Relaxed structures: LaTa2Ir2

In LaTa2Ir2, a fraction x of the Ta atoms was replaced by Nb. Every composition used one cell of 10 atoms with 4 of these sites, and the atoms and the lattice relaxed.

LaTa2Ir2 (Fmmm), relaxed in r2SCAN (our DFT code):
{"group": "Fmmm", "cell": {"a": 6.307, "b": 6.308, "c": 10.687}, "sites": [["Ir", "8i", 0, 0, 0.3719], ["La", "4a", 0, 0, 0], ["Ta", "8f", 0.25, 0.25, 0.25]]}

LaTa2Ir2 (Fmmm), relaxed in PBEsol (our DFT code):
{"group": "Fmmm", "cell": {"a": 6.274, "b": 6.276, "c": 10.552}, "sites": [["Ir", "8i", 0, 0, 0.3729], ["La", "4a", 0, 0, 0], ["Ta", "8f", 0.25, 0.25, 0.25]]}

LaTa2Ir2 (Fmmm), relaxed in optB88-vdW (VASP):
{"group": "Fmmm", "cell": {"a": 6.33, "b": 6.338, "c": 10.716}, "sites": [["Ir", "8i", 0, 0, 0.3721], ["La", "4a", 0, 0, 0], ["Ta", "8f", 0.25, 0.25, 0.25]]}

LaTa2Ir2 (Fmmm), relaxed in OFR2 (VASP):
{"group": "Fmmm", "cell": {"a": 6.279, "b": 6.282, "c": 10.612}, "sites": [["Ir", "8i", 0, 0, 0.3725], ["La", "4a", 0, 0, 0], ["Ta", "8f", 0.25, 0.25, 0.25]]}

LaTa2Ir2 (Fmmm), relaxed in HISS (our DFT code):
{"group": "Fmmm", "cell": {"a": 6.267, "b": 6.279, "c": 10.664}, "sites": [["Ir", "8i", 0, 0, 0.3727], ["La", "4a", 0, 0, 0], ["Ta", "8f", 0.25, 0.25, 0.25]]}

LaTa2Ir2 (Fmmm), relaxed in HSE06 (our DFT code):
{"group": "Fmmm", "cell": {"a": 6.284, "b": 6.292, "c": 10.671}, "sites": [["Ir", "8i", 0, 0, 0.3724], ["La", "4a", 0, 0, 0], ["Ta", "8f", 0.25, 0.25, 0.25]]}

La2Ta3NbIr4 (C222), relaxed in PBEsol (our DFT code):
{"group": "C222", "cell": {"a": 6.284, "b": 10.525, "c": 6.28}, "sites": [["Ir", "8l", 0.2499, 0.3773, 0.2499], ["La", "4k", 0.25, 0.25, 0.7507], ["Nb", "2d", 0, 0, 0.5], ["Ta", "2a", 0, 0, 0], ["Ta", "2b", 0, 0.5, 0], ["Ta", "2c", 0, 0.5, 0.5]]}

La2Ta3NbIr4 (C222), relaxed in OFR2 (VASP):
{"group": "C222", "cell": {"a": 6.289, "b": 10.585, "c": 6.285}, "sites": [["Ir", "8l", 0.2499, 0.3777, 0.2499], ["La", "4k", 0.25, 0.25, 0.7509], ["Nb", "2d", 0, 0, 0.5], ["Ta", "2a", 0, 0, 0], ["Ta", "2b", 0, 0.5, 0], ["Ta", "2c", 0, 0.5, 0.5]]}

LaTaNbIr2 (F222), relaxed in r2SCAN (our DFT code):
{"group": "F222", "cell": {"a": 6.324, "b": 6.329, "c": 10.626}, "sites": [["Ir", "8g", 0, 0, 0.3717], ["La", "4a", 0, 0, 0], ["Nb", "4d", 0.25, 0.25, 0.75], ["Ta", "4c", 0.25, 0.25, 0.25]]}

LaTaNbIr2 (F222), relaxed in PBEsol (our DFT code):
{"group": "F222", "cell": {"a": 6.285, "b": 6.292, "c": 10.498}, "sites": [["Ir", "8g", 0, 0, 0.3726], ["La", "4a", 0, 0, 0], ["Nb", "4d", 0.25, 0.25, 0.75], ["Ta", "4c", 0.25, 0.25, 0.25]]}

LaTaNbIr2 (F222), relaxed in optB88-vdW (VASP):
{"group": "F222", "cell": {"a": 6.347, "b": 6.357, "c": 10.672}, "sites": [["Ir", "8g", 0, 0, 0.3722], ["La", "4a", 0, 0, 0], ["Nb", "4d", 0.25, 0.25, 0.75], ["Ta", "4c", 0.25, 0.25, 0.25]]}

LaTaNbIr2 (F222), relaxed in OFR2 (VASP):
{"group": "F222", "cell": {"a": 6.29, "b": 6.296, "c": 10.559}, "sites": [["Ir", "8g", 0, 0, 0.3722], ["La", "4a", 0, 0, 0], ["Nb", "4d", 0.25, 0.25, 0.75], ["Ta", "4c", 0.25, 0.25, 0.25]]}

LaTaNbIr2 (F222), relaxed in HISS (our DFT code):
{"group": "F222", "cell": {"a": 6.279, "b": 6.291, "c": 10.611}, "sites": [["Ir", "8g", 0, 0, 0.3722], ["La", "4a", 0, 0, 0], ["Nb", "4c", 0.25, 0.25, 0.25], ["Ta", "4d", 0.25, 0.25, 0.75]]}

LaTaNbIr2 (F222), relaxed in HSE06 (our DFT code):
{"group": "F222", "cell": {"a": 6.297, "b": 6.301, "c": 10.615}, "sites": [["Ir", "8g", 0, 0, 0.3719], ["La", "4a", 0, 0, 0], ["Nb", "4c", 0.25, 0.25, 0.25], ["Ta", "4d", 0.25, 0.25, 0.75]]}

La2TaNb3Ir4 (C222), relaxed in PBEsol (our DFT code):
{"group": "C222", "cell": {"a": 6.303, "b": 10.463, "c": 6.291}, "sites": [["Ir", "8l", 0.25, 0.1224, 0.2499], ["La", "4k", 0.25, 0.25, 0.7507], ["Nb", "2b", 0, 0.5, 0], ["Nb", "2c", 0, 0.5, 0.5], ["Nb", "2d", 0, 0, 0.5], ["Ta", "2a", 0, 0, 0]]}

La2TaNb3Ir4 (C222), relaxed in OFR2 (VASP):
{"group": "C222", "cell": {"a": 6.307, "b": 10.525, "c": 6.296}, "sites": [["Ir", "8l", 0.2499, 0.122, 0.2499], ["La", "4k", 0.25, 0.25, 0.7509], ["Nb", "2b", 0, 0.5, 0], ["Nb", "2c", 0, 0.5, 0.5], ["Nb", "2d", 0, 0, 0.5], ["Ta", "2a", 0, 0, 0]]}

LaNb2Ir2 (Fmmm), relaxed in r2SCAN (our DFT code):
{"group": "Fmmm", "cell": {"a": 6.341, "b": 6.354, "c": 10.556}, "sites": [["Ir", "8i", 0, 0, 0.3714], ["La", "4a", 0, 0, 0], ["Nb", "8f", 0.25, 0.25, 0.25]]}

LaNb2Ir2 (Fmmm), relaxed in PBEsol (our DFT code):
{"group": "Fmmm", "cell": {"a": 6.299, "b": 6.313, "c": 10.426}, "sites": [["Ir", "8i", 0, 0, 0.3721], ["La", "4a", 0, 0, 0], ["Nb", "8f", 0.25, 0.25, 0.25]]}

LaNb2Ir2 (Fmmm), relaxed in OFR2 (VASP):
{"group": "Fmmm", "cell": {"a": 6.303, "b": 6.316, "c": 10.49}, "sites": [["Ir", "8i", 0, 0, 0.3719], ["La", "4a", 0, 0, 0], ["Nb", "8f", 0.25, 0.25, 0.25]]}

LaNb2Ir2 (Fmmm), relaxed in HSE06 (our DFT code):
{"group": "Fmmm", "cell": {"a": 6.31, "b": 6.314, "c": 10.55}, "sites": [["Ir", "8i", 0, 0, 0.3714], ["La", "4a", 0, 0, 0], ["Nb", "8f", 0.25, 0.25, 0.25]]}

LaNb2Ir2 (Fmmm), relaxed in optB88-vdW (CP2K):
{"group": "Fmmm", "cell": {"a": 6.365, "b": 6.373, "c": 10.593}, "sites": [["Ir", "8i", 0, 0, 0.3719], ["La", "4a", 0, 0, 0], ["Nb", "8f", 0.25, 0.25, 0.25]]}
